Relaxed structures: Ba2IrAgN

In Ba2IrAgN, one N atom in 6 was replaced by B, C or P. All runs used one cell of 30 atoms, in which the atoms and the lattice relaxed.

Ba2IrAgN (P4/mmm), relaxed in r2SCAN (our DFT code):
{"group": "P4/mmm", "cell": {"a": 5.804, "c": 3.774}, "sites": [["Ag", "1c", 0.5, 0.5, 0], ["Ba", "2e", 0, 0.5, 0.5], ["Ir", "1a", 0, 0, 0], ["N", "1b", 0, 0, 0.5]]}

Ba2IrAgN (P4/mmm), relaxed in PBEsol (our DFT code):
{"group": "P4/mmm", "cell": {"a": 5.703, "c": 3.755}, "sites": [["Ag", "1c", 0.5, 0.5, 0], ["Ba", "2e", 0, 0.5, 0.5], ["Ir", "1a", 0, 0, 0], ["N", "1b", 0, 0, 0.5]]}

Ba2IrAgN (P4/mmm), relaxed in TM (VASP):
{"group": "P4/mmm", "cell": {"a": 5.72, "c": 3.791}, "sites": [["Ag", "1c", 0.5, 0.5, 0], ["Ba", "2e", 0, 0.5, 0.5], ["Ir", "1a", 0, 0, 0], ["N", "1b", 0, 0, 0.5]]}

Ba2IrAgN (P4/mmm), relaxed in HSE06 (our DFT code):
{"group": "P4/mmm", "cell": {"a": 5.821, "c": 3.756}, "sites": [["Ag", "1c", 0.5, 0.5, 0], ["Ba", "2e", 0, 0.5, 0.5], ["Ir", "1a", 0, 0, 0], ["N", "1b", 0, 0, 0.5]]}

B substituting for N in Ba2IrAgN (P4/mmm), 1 in 6, relaxed in r2SCAN (our DFT code):
{"group": "I4/mmm", "cell": {"a": 8.219, "c": 22.965}, "sites": [["Ag", "4d", 0, 0.5, 0.25], ["Ag", "8g", 0, 0.5, 0.0838], ["B", "2a", 0, 0, 0], ["Ba", "8h", 0.2488, 0.2488, 0.5], ["Ba", "16m", 0.2492, 0.2492, 0.1662], ["Ir", "4e", 0, 0, 0.086], ["Ir", "4e", 0, 0, 0.2543], ["Ir", "4e", 0, 0, 0.4175], ["N", "2b", 0, 0, 0.5], ["N", "4e", 0, 0, 0.173], ["N", "4e", 0, 0, 0.336]]}

B substituting for N in Ba2IrAgN (P4/mmm), 1 in 6, relaxed in PBEsol (our DFT code):
{"group": "I4/mmm", "cell": {"a": 8.072, "c": 22.851}, "sites": [["Ag", "4d", 0, 0.5, 0.25], ["Ag", "8g", 0, 0.5, 0.0839], ["B", "2a", 0, 0, 0], ["Ba", "8h", 0.2488, 0.2488, 0.5], ["Ba", "16m", 0.2493, 0.2493, 0.1663], ["Ir", "4e", 0, 0, 0.0863], ["Ir", "4e", 0, 0, 0.2541], ["Ir", "4e", 0, 0, 0.4175], ["N", "2b", 0, 0, 0.5], ["N", "4e", 0, 0, 0.1727], ["N", "4e", 0, 0, 0.3359]]}

B substituting for N in Ba2IrAgN (P4/mmm), 1 in 6, relaxed in TM (VASP):
{"group": "I4/mmm", "cell": {"a": 8.098, "c": 23.044}, "sites": [["Ag", "4d", 0, 0.5, 0.25], ["Ag", "8g", 0, 0.5, 0.0837], ["B", "2a", 0, 0, 0], ["Ba", "8h", 0.2488, 0.2488, 0.5], ["Ba", "16m", 0.2494, 0.2494, 0.1663], ["Ir", "4e", 0, 0, 0.0857], ["Ir", "4e", 0, 0, 0.2538], ["Ir", "4e", 0, 0, 0.4174], ["N", "2b", 0, 0, 0.5], ["N", "4e", 0, 0, 0.1724], ["N", "4e", 0, 0, 0.3357]]}

B substituting for N in Ba2IrAgN (P4/mmm), 1 in 6, relaxed in HSE06 (our DFT code):
{"group": "I4/mmm", "cell": {"a": 8.241, "c": 22.883}, "sites": [["Ag", "4d", 0, 0.5, 0.25], ["Ag", "8g", 0, 0.5, 0.0837], ["B", "2a", 0, 0, 0], ["Ba", "8h", 0.2496, 0.2496, 0.5], ["Ba", "16m", 0.2493, 0.2493, 0.1661], ["Ir", "4e", 0, 0, 0.0864], ["Ir", "4e", 0, 0, 0.2547], ["Ir", "4e", 0, 0, 0.4175], ["N", "2b", 0, 0, 0.5], ["N", "4e", 0, 0, 0.1736], ["N", "4e", 0, 0, 0.3361]]}

C substituting for N in Ba2IrAgN (P4/mmm), 1 in 6, relaxed in r2SCAN (our DFT code):
{"group": "I4/mmm", "cell": {"a": 8.219, "c": 22.739}, "sites": [["Ag", "4d", 0, 0.5, 0.25], ["Ag", "8g", 0, 0.5, 0.0838], ["Ba", "8h", 0.2492, 0.2492, 0.5], ["Ba", "16m", 0.2494, 0.2494, 0.1666], ["C", "2a", 0, 0, 0], ["Ir", "4e", 0, 0, 0.083], ["Ir", "4e", 0, 0, 0.2515], ["Ir", "4e", 0, 0, 0.4169], ["N", "2b", 0, 0, 0.5], ["N", "4e", 0, 0, 0.1685], ["N", "4e", 0, 0, 0.3343]]}

C substituting for N in Ba2IrAgN (P4/mmm), 1 in 6, relaxed in PBEsol (our DFT code):
{"group": "I4/mmm", "cell": {"a": 8.075, "c": 22.629}, "sites": [["Ag", "4d", 0, 0.5, 0.25], ["Ag", "8g", 0, 0.5, 0.084], ["Ba", "8h", 0.2492, 0.2492, 0.5], ["Ba", "16m", 0.2495, 0.2495, 0.1666], ["C", "2a", 0, 0, 0], ["Ir", "4e", 0, 0, 0.0832], ["Ir", "4e", 0, 0, 0.2514], ["Ir", "4e", 0, 0, 0.4169], ["N", "2b", 0, 0, 0.5], ["N", "4e", 0, 0, 0.1685], ["N", "4e", 0, 0, 0.3343]]}

C substituting for N in Ba2IrAgN (P4/mmm), 1 in 6, relaxed in TM (VASP):
{"group": "I4/mmm", "cell": {"a": 8.101, "c": 22.827}, "sites": [["Ag", "4d", 0, 0.5, 0.25], ["Ag", "8g", 0, 0.5, 0.0838], ["Ba", "8h", 0.2491, 0.2491, 0.5], ["Ba", "16m", 0.2496, 0.2496, 0.1666], ["C", "2a", 0, 0, 0], ["Ir", "4e", 0, 0, 0.0829], ["Ir", "4e", 0, 0, 0.2513], ["Ir", "4e", 0, 0, 0.4168], ["N", "2b", 0, 0, 0.5], ["N", "4e", 0, 0, 0.1682], ["N", "4e", 0, 0, 0.3342]]}

C substituting for N in Ba2IrAgN (P4/mmm), 1 in 6, relaxed in HSE06 (our DFT code):
{"group": "I4/mmm", "cell": {"a": 8.242, "c": 22.644}, "sites": [["Ag", "4d", 0, 0.5, 0.25], ["Ag", "8g", 0, 0.5, 0.0837], ["Ba", "8h", 0.2497, 0.2497, 0.5], ["Ba", "16m", 0.2494, 0.2494, 0.1665], ["C", "2a", 0, 0, 0], ["Ir", "4e", 0, 0, 0.0832], ["Ir", "4e", 0, 0, 0.2517], ["Ir", "4e", 0, 0, 0.4169], ["N", "2b", 0, 0, 0.5], ["N", "4e", 0, 0, 0.1687], ["N", "4e", 0, 0, 0.3344]]}

P substituting for N in Ba2IrAgN (P4/mmm), 1 in 6, relaxed in r2SCAN (our DFT code):
{"group": "I4/mmm", "cell": {"a": 8.3, "c": 23.184}, "sites": [["Ag", "4d", 0, 0.5, 0.25], ["Ag", "8g", 0, 0.5, 0.0844], ["Ba", "8h", 0.2384, 0.2384, 0.5], ["Ba", "16m", 0.2496, 0.2496, 0.1671], ["Ir", "4e", 0, 0, 0.0943], ["Ir", "4e", 0, 0, 0.256], ["Ir", "4e", 0, 0, 0.418], ["N", "2b", 0, 0, 0.5], ["N", "4e", 0, 0, 0.1754], ["N", "4e", 0, 0, 0.3372], ["P", "2a", 0, 0, 0]]}

P substituting for N in Ba2IrAgN (P4/mmm), 1 in 6, relaxed in PBEsol (our DFT code):
{"group": "I4/mmm", "cell": {"a": 8.156, "c": 23.078}, "sites": [["Ag", "4d", 0, 0.5, 0.25], ["Ag", "8g", 0, 0.5, 0.0845], ["Ba", "8h", 0.2385, 0.2385, 0.5], ["Ba", "16m", 0.2498, 0.2498, 0.1672], ["Ir", "4e", 0, 0, 0.0943], ["Ir", "4e", 0, 0, 0.256], ["Ir", "4e", 0, 0, 0.418], ["N", "2b", 0, 0, 0.5], ["N", "4e", 0, 0, 0.1755], ["N", "4e", 0, 0, 0.3373], ["P", "2a", 0, 0, 0]]}

P substituting for N in Ba2IrAgN (P4/mmm), 1 in 6, relaxed in TM (VASP):
{"group": "I4/mmm", "cell": {"a": 8.18, "c": 23.268}, "sites": [["Ag", "4d", 0, 0.5, 0.25], ["Ag", "8g", 0, 0.5, 0.0843], ["Ba", "8h", 0.2386, 0.2386, 0.5], ["Ba", "16m", 0.2498, 0.2498, 0.1671], ["Ir", "4e", 0, 0, 0.0937], ["Ir", "4e", 0, 0, 0.2556], ["Ir", "4e", 0, 0, 0.4179], ["N", "2b", 0, 0, 0.5], ["N", "4e", 0, 0, 0.175], ["N", "4e", 0, 0, 0.337], ["P", "2a", 0, 0, 0]]}

P substituting for N in Ba2IrAgN (P4/mmm), 1 in 6, relaxed in HSE06 (our DFT code):
{"group": "I4/mmm", "cell": {"a": 8.325, "c": 23.093}, "sites": [["Ag", "4d", 0, 0.5, 0.25], ["Ag", "8g", 0, 0.5, 0.0842], ["Ba", "8h", 0.2384, 0.2384, 0.5], ["Ba", "16m", 0.2496, 0.2496, 0.167], ["Ir", "4e", 0, 0, 0.0946], ["Ir", "4e", 0, 0, 0.2561], ["Ir", "4e", 0, 0, 0.418], ["N", "2b", 0, 0, 0.5], ["N", "4e", 0, 0, 0.1757], ["N", "4e", 0, 0, 0.3374], ["P", "2a", 0, 0, 0]]}
